Relaxed structures: Ru7Co3

The amount of Ga in Ru7Co3 was varied, by putting it in place of one Co atom (site 2 of 2) in cells of 30 and 20 atoms. In each cell the atoms and the lattice relaxed.

Ru7Co3 (P-6m2), spin-polarized, relaxed in r2SCAN:
{"group": "P-6m2", "cell": {"a": 2.671, "c": 20.738}, "sites": [["Co", "1e", "2/3", "1/3", 0], ["Co", "2h", "1/3", "2/3", 0.2991], ["Ru", "1d", "1/3", "2/3", 0.5], ["Ru", "2h", "1/3", "2/3", 0.0989], ["Ru", "2i", "2/3", "1/3", 0.1999], ["Ru", "2i", "2/3", "1/3", 0.3979]]}

Ru7Co3 (P-6m2), spin-polarized, relaxed in r2SCAN+rVV10:
{"group": "P-6m2", "cell": {"a": 2.663, "c": 20.678}, "sites": [["Co", "1e", "2/3", "1/3", 0], ["Co", "2h", "1/3", "2/3", 0.2991], ["Ru", "1d", "1/3", "2/3", 0.5], ["Ru", "2h", "1/3", "2/3", 0.0988], ["Ru", "2i", "2/3", "1/3", 0.2], ["Ru", "2i", "2/3", "1/3", 0.3977]]}

Ga substituting for Co (site 2 of 2) in Ru7Co3 (P-6m2), 11.1% Ga, spin-polarized, relaxed in r2SCAN:
{"group": "P31m", "cell": {"a": 4.634, "c": 20.846}, "sites": [["Co", "1a", 0, 0, 0.7013], ["Co", "2b", "1/3", "2/3", 0.2991], ["Co", "2b", "1/3", "2/3", 0.7018], ["Co", "3c", 0, 0.6685, 0.9992], ["Ga", "1a", 0, 0, 0.2989], ["Ru", "1a", 0, 0, 0.0981], ["Ru", "1a", 0, 0, 0.5008], ["Ru", "1a", 0, 0, 0.9002], ["Ru", "2b", "1/3", "2/3", 0.0965], ["Ru", "2b", "1/3", "2/3", 0.5023], ["Ru", "2b", "1/3", "2/3", 0.9006], ["Ru", "3c", 0, 0.6628, 0.4006], ["Ru", "3c", 0, 0.6632, 0.1969], ["Ru", "3c", 0, 0.6666, 0.6031], ["Ru", "3c", 0, 0.6668, 0.8002]]}

Ga substituting for Co (site 2 of 2) in Ru7Co3 (P-6m2), 11.1% Ga, spin-polarized, relaxed in PBEsol:
{"group": "P31m", "cell": {"a": 4.604, "c": 20.655}, "sites": [["Co", "1a", 0, 0, 0.2981], ["Co", "2b", "1/3", "2/3", 0.2978], ["Co", "2b", "1/3", "2/3", 0.7015], ["Co", "3c", 0, 0.333, 0.001], ["Ga", "1a", 0, 0, 0.7012], ["Ru", "1a", 0, 0, 0.0985], ["Ru", "1a", 0, 0, 0.4991], ["Ru", "1a", 0, 0, 0.9029], ["Ru", "2b", "1/3", "2/3", 0.0988], ["Ru", "2b", "1/3", "2/3", 0.4976], ["Ru", "2b", "1/3", "2/3", 0.9044], ["Ru", "3c", 0, 0.3333, 0.2004], ["Ru", "3c", 0, 0.3334, 0.3958], ["Ru", "3c", 0, 0.3372, 0.8027], ["Ru", "3c", 0, 0.3383, 0.6001]]}

Ga substituting for Co (site 2 of 2) in Ru7Co3 (P-6m2), 11.1% Ga, spin-polarized, relaxed in r2SCAN+rVV10:
{"group": "P31m", "cell": {"a": 4.62, "c": 20.786}, "sites": [["Co", "1a", 0, 0, 0.2986], ["Co", "2b", "1/3", "2/3", 0.2981], ["Co", "2b", "1/3", "2/3", 0.701], ["Co", "3c", 0, 0.3313, 0.0009], ["Ga", "1a", 0, 0, 0.7011], ["Ru", "1a", 0, 0, 0.0997], ["Ru", "1a", 0, 0, 0.4991], ["Ru", "1a", 0, 0, 0.902], ["Ru", "2b", "1/3", "2/3", 0.0993], ["Ru", "2b", "1/3", "2/3", 0.4977], ["Ru", "2b", "1/3", "2/3", 0.9036], ["Ru", "3c", 0, 0.3332, 0.1999], ["Ru", "3c", 0, 0.3334, 0.3968], ["Ru", "3c", 0, 0.3366, 0.803], ["Ru", "3c", 0, 0.3373, 0.5995]]}

Ga substituting for Co (site 2 of 2) in Ru7Co3 (P-6m2), 16.7% Ga, spin-polarized, relaxed in r2SCAN:
20
Lattice="2.6865 0 0 -1.3433 2.3266 0 0 0 41.4786" pbc="T T T"
Ru 0 1.551 1.984
Ru 1.343 0.776 4.074
Ga 0 1.551 6.204
Ru 1.343 0.776 8.323
Ru 0 1.551 10.441
Ru 1.343 0.776 12.535
Co 0 1.551 14.579
Ru 1.343 0.776 16.632
Ru 0 1.551 18.718
Co 1.343 0.776 20.758
Ru 0 1.551 22.808
Ru 1.343 0.776 24.892
Co 0 1.551 26.939
Ru 1.343 0.776 28.982
Ru 0 1.551 31.091
Ru 1.343 0.776 33.202
Co 0 1.551 35.248
Ru 1.343 0.776 37.295
Ru 0 1.551 39.377
Co 1.343 0.776 41.442

Ga substituting for Co (site 2 of 2) in Ru7Co3 (P-6m2), 16.7% Ga, spin-polarized, relaxed in PBEsol:
20
Lattice="2.6699 0 0 -1.335 2.3122 0 0 0 41.1456" pbc="T T T"
Ru 0 1.541 1.927
Ru 1.335 0.771 4.019
Ga 0 1.541 6.146
Ru 1.335 0.771 8.265
Ru 0 1.541 10.375
Ru 1.335 0.771 12.47
Co 0 1.541 14.489
Ru 1.335 0.771 16.5
Ru 0 1.541 18.595
Co 1.335 0.771 20.602
Ru 0 1.541 22.613
Ru 1.335 0.771 24.706
Co 0 1.541 26.715
Ru 1.335 0.771 28.729
Ru 0 1.541 30.84
Ru 1.335 0.771 32.951
Co 0 1.541 34.965
Ru 1.335 0.771 36.975
Ru 0 1.541 39.065
Co 1.335 0.771 41.083

Ga substituting for Co (site 2 of 2) in Ru7Co3 (P-6m2), 16.7% Ga, spin-polarized, relaxed in r2SCAN+rVV10:
20
Lattice="2.6788 0 0 -1.3394 2.3199 0 0 0 41.3636" pbc="T T T"
Ru 0 1.547 1.975
Ru 1.339 0.773 4.063
Ga 0 1.547 6.186
Ru 1.339 0.773 8.299
Ru 0 1.547 10.413
Ru 1.339 0.773 12.504
Co 0 1.547 14.541
Ru 1.339 0.773 16.585
Ru 0 1.547 18.668
Co 1.339 0.773 20.702
Ru 0 1.547 22.742
Ru 1.339 0.773 24.824
Co 0 1.547 26.864
Ru 1.339 0.773 28.899
Ru 0 1.547 31.005
Ru 1.339 0.773 33.113
Co 0 1.547 35.151
Ru 1.339 0.773 37.19
Ru 0 1.547 39.269
Co 1.339 0.773 41.324

Ga substituting for Co (site 2 of 2) in Ru7Co3 (P-6m2), 16.7% Ga, spin-polarized, relaxed in HSE06 (doubtful):
20
Lattice="2.6916 0 0 -1.3458 2.331 0 0 0 42.1073" pbc="T T T"
Co 1.346 0.777 0.043
Ru 0 1.554 2.146
Ru 1.346 0.777 4.192
Ga 0 1.554 6.316
Ru 1.346 0.777 8.437
Ru 0 1.554 10.536
Ru 1.346 0.777 12.584
Co 0 1.554 14.703
Ru 1.346 0.777 16.885
Ru 0 1.554 18.907
Co 1.346 0.777 21.02
Ru 0 1.554 23.203
Ru 1.346 0.777 25.221
Co 0 1.554 27.338
Ru 1.346 0.777 29.539
Ru 0 1.554 31.583
Ru 1.346 0.777 33.629
Co 0 1.554 35.829
Ru 1.346 0.777 37.946
Ru 0 1.554 39.962
